Relaxed structures: LaSb5O12

In LaSb5O12, every La atom was replaced by Sc or Y. Each began in the structure of LaSb5O12, and the atoms and the lattice relaxed within its symmetry.

LaSb5O12 (R-3m), relaxed in PBEsol (Quantum ESPRESSO):
{"group": "R-3m", "cell": {"a": 7.32, "c": 16.496}, "sites": [["La", "3b", 0, 0, 0.5], ["O", "18h", 0.0683, 0.5341, 0.8821], ["O", "18h", 0.0814, 0.5407, 0.2984], ["Sb", "6c", 0, 0, 0.1506], ["Sb", "9e", 0, 0.5, 0]]}

ScSb5O12 (R-3m), held on the lattice of LaSb5O12, relaxed in PBEsol (Quantum ESPRESSO):
{"group": "R-3m", "cell": {"a": 7.32, "c": 16.496}, "sites": [["O", "18h", 0.0655, 0.5328, 0.8814], ["O", "18h", 0.0865, 0.5432, 0.2944], ["Sb", "6c", 0, 0, 0.1505], ["Sb", "9e", 0, 0.5, 0], ["Sc", "3b", 0, 0, 0.5]]}
